Relaxed structures: BaAg2AlSe4

In BaAg2AlSe4, every Se atom was replaced by S or Te. Each began in the structure of BaAg2AlSe4, and the atoms and the lattice relaxed within its symmetry.

BaAg2AlSe4 (I-42m), relaxed in HISS:
{"group": "I-42m", "cell": {"a": 7.12, "c": 8.194}, "sites": [["Ag", "4d", 0, 0.5, 0.25], ["Al", "2b", 0, 0, 0.5], ["Ba", "2a", 0, 0, 0], ["Se", "8i", 0.1947, 0.1947, 0.3356]]}

BaAg2AlS4 (I-42m), relaxed in PBEsol:
{"group": "I-42m", "cell": {"a": 6.72, "c": 7.796}, "sites": [["Ag", "4d", 0, 0.5, 0.25], ["Al", "2b", 0, 0, 0.5], ["Ba", "2a", 0, 0, 0], ["S", "8i", 0.1954, 0.1954, 0.3352]]}

BaAg2AlS4 (I-42m), relaxed in HISS:
{"group": "I-42m", "cell": {"a": 6.794, "c": 7.907}, "sites": [["Ag", "4d", 0, 0.5, 0.25], ["Al", "2b", 0, 0, 0.5], ["Ba", "2a", 0, 0, 0], ["S", "8i", 0.1919, 0.1919, 0.3379]]}

BaAg2AlS4 (I-42m), relaxed in HSE06:
{"group": "I-42m", "cell": {"a": 6.807, "c": 7.935}, "sites": [["Ag", "4d", 0, 0.5, 0.25], ["Al", "2b", 0, 0, 0.5], ["Ba", "2a", 0, 0, 0], ["S", "8i", 0.1923, 0.1923, 0.3376]]}

BaAg2AlTe4 (I-42m), relaxed in PBEsol:
{"group": "I-42m", "cell": {"a": 7.552, "c": 8.531}, "sites": [["Ag", "4d", 0, 0.5, 0.25], ["Al", "2b", 0, 0, 0.5], ["Ba", "2a", 0, 0, 0], ["Te", "8i", 0.2029, 0.2029, 0.3286]]}

BaAg2AlTe4 (I-42m), relaxed in HISS:
{"group": "I-42m", "cell": {"a": 7.634, "c": 8.747}, "sites": [["Ag", "4d", 0, 0.5, 0.25], ["Al", "2b", 0, 0, 0.5], ["Ba", "2a", 0, 0, 0], ["Te", "8i", 0.1989, 0.1989, 0.3321]]}

BaAg2AlTe4 (I-42m), relaxed in HSE06:
{"group": "I-42m", "cell": {"a": 7.646, "c": 8.754}, "sites": [["Ag", "4d", 0, 0.5, 0.25], ["Al", "2b", 0, 0, 0.5], ["Ba", "2a", 0, 0, 0], ["Te", "8i", 0.1994, 0.1994, 0.3312]]}

BaAg2AlTe4 (I-42m), held on the lattice of BaAg2AlSe4, relaxed in r2SCAN:
{"group": "I-42m", "cell": {"a": 7.129, "c": 8.2}, "sites": [["Ag", "4d", 0, 0.5, 0.25], ["Al", "2b", 0, 0, 0.5], ["Ba", "2a", 0, 0, 0], ["Te", "8i", 0.2072, 0.2072, 0.3343]]}

BaAg2AlTe4 (I-42m), held on the lattice of BaAg2AlSe4, relaxed in PBEsol:
{"group": "I-42m", "cell": {"a": 7.05, "c": 8.045}, "sites": [["Ag", "4d", 0, 0.5, 0.25], ["Al", "2b", 0, 0, 0.5], ["Ba", "2a", 0, 0, 0], ["Te", "8i", 0.2095, 0.2095, 0.3323]]}

BaAg2AlTe4 (I-42m), held on the lattice of BaAg2AlSe4, relaxed in HISS:
{"group": "I-42m", "cell": {"a": 7.121, "c": 8.194}, "sites": [["Ag", "4d", 0, 0.5, 0.25], ["Al", "2b", 0, 0, 0.5], ["Ba", "2a", 0, 0, 0], ["Te", "8i", 0.2064, 0.2064, 0.334]]}

BaAg2AlTe4 (I-42m), held on the lattice of BaAg2AlSe4, relaxed in HSE06:
{"group": "I-42m", "cell": {"a": 7.136, "c": 8.217}, "sites": [["Ag", "4d", 0, 0.5, 0.25], ["Al", "2b", 0, 0, 0.5], ["Ba", "2a", 0, 0, 0], ["Te", "8i", 0.2068, 0.2068, 0.3335]]}
